Computed properties of In2Co3Ni3C2 (P-4m2)

This crystal was modelled from Mg2Co3Ni3C2 (P-4m2; itself made from MgCNi3 by substitution) by replacing Mg by In.

Method
VASP relaxed the cell in PBEsol, with PBE PAW potentials (C, Co, Ni, In_d), a 520 eV cutoff, Gaussian smearing of 0.1 eV. That geometry also served for r2SCAN (our DFT code). A copy was also relaxed with the machine-learned potential PET-OMat-S.

Computing times, on virtual CPUs of a shared Intel Xeon (Granite Rapids) server
Method | k-points | One run
PBEsol (VASP) | 9×9×5 | not given
r2SCAN (our DFT code) | 9×9×5 | 4 min on 4 CPUs
PET-OMat-S | n/a | under 1 s on 1 CPU
One run is the wall time to compute the 10-atom cell from scratch, at fixed geometry with those k-points, plus any analysis of its bands, orbitals and charges, which differs between methods.

The density of states is a broadened average over interpolated bands, and can be 20% or more from the value at the Fermi level itself. The formation energy's elemental references include diamond-cubic C. The spins were started parallel, and another order may lie lower.

Properties
Property | PBEsol | PET-OMat-S | r2SCAN
Formation energy (eV/atom) | −0.077 | −0.025 | n/a
Spin moment per atom (μB) | 0.03 | n/a | 0.39
Volume per atom (Å³) | 11.01 | 11.43 | n/a
Bulk modulus (GPa) | n/a | 197 | n/a
Density of states at E_F (states/eV per atom) | 0.80 | n/a | 0.65

It has no band gap in PBEsol, and the states at the Fermi level are mainly Co d and Ni d. RPBE in our DFT code has no result, as it didn't converge within the allowed steps.

Stability
At 0 K, PET-OMat-S finds no imaginary vibration in a supercell of 40 atoms.

Structure
The crystal is tetragonal (P-4m2). Its primitive cell in POSCAR format:
In2Co3Ni3C2
1.0
3.8016 0 0
0 3.8016 0
0 0 7.6153
C In Co Ni
2 2 3 3
Direct
0.5 0.5 0.2502
0.5 0.5 0.7498
0 0 0
0 0 0.5
0 0.5 0.2558
0.5 0.5 0.5
0.5 0 0.7442
0.5 0.5 0
0.5 0 0.257
0 0.5 0.743